Relaxed structures: PtNi3

A uniaxial stress strained PtNi3 along [010]. Positive strain is tensile. The atoms and the rest of the lattice relaxed, so that the only stress is the imposed one.

PtNi3 (Pmmm), +0.8% uniaxial strain along [010], spin-polarized, relaxed in PBEsol (Quantum ESPRESSO):
{"group": "Pmmm", "cell": {"a": 2.592, "b": 3.546, "c": 5.093}, "sites": [["Ni", "1a", 0, 0, 0], ["Ni", "2t", 0.5, 0.5, 0.2366], ["Pt", "1c", 0, 0, 0.5]]}

PtNi3 (Pmmm), +1.6% uniaxial strain along [010], spin-polarized, relaxed in PBEsol (Quantum ESPRESSO):
{"group": "Pmmm", "cell": {"a": 2.586, "b": 3.574, "c": 5.078}, "sites": [["Ni", "1a", 0, 0, 0], ["Ni", "2t", 0.5, 0.5, 0.2372], ["Pt", "1c", 0, 0, 0.5]]}

PtNi3 (Pmmm), +2.4% uniaxial strain along [010], spin-polarized, relaxed in PBEsol (Quantum ESPRESSO):
{"group": "Pmmm", "cell": {"a": 2.58, "b": 3.603, "c": 5.064}, "sites": [["Ni", "1a", 0, 0, 0], ["Ni", "2t", 0.5, 0.5, 0.2377], ["Pt", "1c", 0, 0, 0.5]]}

PtNi3 (Pmmm), +2.4% uniaxial strain along [010], other dimensions held, spin-polarized, relaxed in PBEsol (Quantum ESPRESSO):
{"group": "Pmmm", "cell": {"a": 2.598, "b": 3.603, "c": 5.109}, "sites": [["Ni", "1a", 0, 0, 0], ["Ni", "2t", 0.5, 0.5, 0.2376], ["Pt", "1c", 0, 0, 0.5]]}
